Magnetic moments of CuFeSiO4 (Pnma)

The starting structure is that of LiCrSiO4 (Pnma), with Cr replaced by Fe, and Li replaced by Cu.

VASP relaxed the atoms and the lattice in PBE+U, with PBE PAW potentials (O, Si, Fe_pv, Cu), a 520 eV cutoff, Gaussian smearing of 0.05 eV, U = 5.3 eV on Fe d and 2×4×5 k-points along the computed cell's own vectors. r2SCAN was run once at that geometry, with no U, from the same starting spins. The spins are collinear and spin–orbit coupling is left out, so no moment has an orbital part. An atom's moment is the part within a sphere round it, so the atoms' moments needn't add up to the cell's. In a test, such moments on V to Ni lay typically 0.2 to 0.4 μB from measured ordered moments. In a test, a search of spin orders like the one below ended with antiparallel spins for three in four known antiferromagnets, and with parallel ones for seven in eight ferromagnets.

Computing times, on virtual CPUs of a shared server
Method | k-points | Work | Runs | Total CPU time
PBE+U (VASP) | 2×4×5 | 1 cell of 28 atoms, relaxed | 5 | 19 h
r2SCAN (VASP) | 2×4×5 | 1 cell of 28 atoms, fixed geometry | 1 | 1.7 h
A total includes any relaxation, mostly from another method's geometry, and further runs for band edges, spin states, other properties or references, whose cells and meshes can differ.

The PBE+U formation energy is against the pure elements, each relaxed by the same method but with no U on Fe. It includes the fitted corrections of Wang et al. (2021) that the Materials Project uses: −0.687 eV for each O and −2.256 eV for each Fe. In a test on known compounds, such values lay typically 0.05 eV per atom from measured enthalpies, and over 0.18 in one case of ten. It doesn't show whether the crystal is stable against other compounds.

Net spin moment of the 28-atom cell: PBE+U gives 12.00 μB, r2SCAN gives 20.00 μB
Formation energy: PBE+U gives −2.052 eV/atom
Volume: PBE+U gives 11.35 Å³ per atom

In PBE+U the state given has antiparallel spins that don't cancel, and a gap at the computed k-points. Its spins started with sizes of 5 μB on Fe and 1 μB on Cu. The crystal was first relaxed from a start with parallel spins, and two other patterns of signs were then tried at that geometry. The first state is the one given. The nearest other had antiparallel spins that cancel, and lay 4 meV per atom of Cu or Fe above it. So small a difference leaves the true order open. The relaxation kept the symmetry of the atoms and their starting spins. Any distortions of under 0.02 Å were then averaged out. r2SCAN reached another spin state than PBE+U did.

The crystal is orthorhombic (Pnma). Its 28-atom cell in extended XYZ format, in Å:
28
Lattice="10.9842 0 0 0 5.9916 0 0 0 4.8301" pbc="T T T"
O 0.394 1.498 1.088
O 5.887 1.498 1.327
O 5.098 4.494 3.503
O 10.59 4.494 3.742
O 6.392 4.494 1.028
O 0.9 4.494 1.387
O 10.084 1.498 3.443
O 4.592 1.498 3.802
O 9.077 0.203 0.83
O 9.077 2.793 0.83
O 3.585 2.793 1.585
O 3.585 0.203 1.585
O 7.399 3.199 3.245
O 7.399 5.789 3.245
O 1.907 5.789 4
O 1.907 3.199 4
Si 9.891 1.498 0.259
Si 4.399 1.498 2.156
Si 6.585 4.494 2.674
Si 1.093 4.494 4.571
Fe 3.057 4.494 2.551
Fe 2.435 1.498 0.136
Fe 8.549 4.494 4.694
Fe 7.927 1.498 2.279
Cu 5.492 0 0
Cu 0 0 2.415
Cu 0 2.996 2.415
Cu 5.492 2.996 0

Spin moments in μB, in the same order of atoms:
PBE+U: −0.14 −0.14 −0.14 −0.14 −0.12 −0.12 −0.12 −0.12 0.02 0.02 0.02 0.02 0.02 0.02 0.02 0.02 0.01 0.01 0.01 0.01 3.74 3.74 3.74 3.74 −0.60 −0.60 −0.60 −0.60
r2SCAN: 0.15 0.15 0.15 0.15 0.12 0.12 0.12 0.12 0.10 0.10 0.10 0.10 0.10 0.10 0.10 0.10 0.01 0.01 0.01 0.01 3.82 3.82 3.82 3.82 0.55 0.55 0.55 0.55